Computed properties of Ga5InP2As4 (R3)

Ga5InP2As4 was modelled from Ga5AlP2As4 (R3; itself made from GaAs by substitution) by replacing Al by In.

Structure relaxed by PBEsol in the program VASP. Also run on that structure: the hybrid HSE06@PBE (GPAW). Relaxed separately: the machine-learned potential MACE-MPA-0.

Computing times, on virtual CPUs of a shared server
Method | k-points | One run
PBEsol (VASP) | 6×6×6 | not given
HSE06@PBE (GPAW) | 3×3×3 | 2.1 min on 2 CPUs
MACE-MPA-0 | n/a | under 1 s on 1 CPU
One run is the wall time to compute the 12-atom cell from scratch, at fixed geometry with those k-points, plus any analysis of its bands, orbitals and charges, which differs between methods.

The formation energy's elemental references include orthorhombic P.

{"space_group": "R3 (No. 146, hexagonal axes)", "abc_angstrom": [6.904, 6.904, 19.719], "angles": [90, 90, 120], "sites": [["In", "3a", 0, 0, 0.8331], ["P", "3a", 0, 0, 0.3767], ["P", "3a", 0, 0, 0.7047], ["Ga", "9b", 0.0017, 0.6556, 0.0017], ["Ga", "3a", 0, 0, 0.4977], ["Ga", "3a", 0, 0, 0.164], ["As", "9b", 0.3133, 0.3323, 0.2104], ["As", "3a", 0, 0, 0.0393]]}

In has 3 As at 2.59 and 1 P at 2.53 Å.

Property | Method and value
Band gap (eV) | PBEsol gives 0.43, HSE06@PBE gives 1.20
Formation energy (eV/atom) | PBEsol gives −0.294, MACE-MPA-0 gives −0.341
Volume per atom (Å³) | PBEsol gives 22.61, MACE-MPA-0 gives 23.73
Bulk modulus (GPa) | MACE-MPA-0 gives 66
Harmonic-mean electron mass (m_e) | PBEsol gives 0.056
Harmonic-mean hole mass (m_e) | PBEsol gives 0.12

In PBEsol the gap is direct; the valence edge is mainly As p; the conduction edge is mainly Ga s and P s. The tight-binding model GFN1-xTB has no result, as it failed a test of convergence.

At 0 K, MACE-MPA-0 finds no imaginary vibration at the zone centre.